Monoclinic Ir4NiCu3 from first principles

This crystal was derived from Co4NiCu3 (P2; itself made from Co by substitution) by replacing Co by Ir.

Method
The geometry is from PBE (our DFT code, 420 eV cutoff) under symmetry constraints. Values from the machine-learned potential MACE-MPA-0 follow a separate relaxation.

Computing times, on virtual CPUs of a shared Intel Xeon (Granite Rapids) server
Method | k-points | One run
PBE (our DFT code) | 9×8×9 | 92 s on 8 CPUs
r2SCAN (Quantum ESPRESSO) | 9×8×9 | not given
MACE-MPA-0 | n/a | under 1 s on 1 CPU
One run is the wall time to compute the 8-atom cell from scratch, at fixed geometry with those k-points, plus any analysis of its bands, orbitals and charges, which differs between methods.

The density of states is a broadened average over interpolated bands, and can be 20% or more from the value at the Fermi level itself. The properties listed below are for a state with no moment on Ni. The k-mesh alone can make changes of about 3% in the density of states, so its trend here is hardly resolved.

Structure
{"space_group": "P2 (No. 3)", "abc_angstrom": [4.592, 5.313, 4.641], "angles": [90, 109.94, 90], "sites": [["Ir", "1a", 0, 0.9726, 0], ["Ir", "1d", 0.5, 0.0169, 0.5], ["Ir", "1c", 0.5, 0.7579, 0], ["Ir", "1d", 0.5, 0.506, 0.5], ["Ni", "1b", 0, 0.7549, 0.5], ["Cu", "1a", 0, 0.4771, 0], ["Cu", "1c", 0.5, 0.2595, 0], ["Cu", "1b", 0, 0.2551, 0.5]]}

Properties
Formation energy (eV/atom): PBE gives 0.111, MACE-MPA-0 gives 0.102
Volume per atom (Å³): PBE gives 13.30, MACE-MPA-0 gives 13.23
Bulk modulus (GPa): MACE-MPA-0 gives 241
Density of states within 0.4 eV of E_F (states/eV per atom): PBE gives 1.12

It has no band gap in PBE, and the states at the Fermi level are mainly Ir d and Ni d.

Stability
At 0 K, MACE-MPA-0 finds no imaginary vibration in a supercell of 64 atoms. In PBE it is unstable against its elements.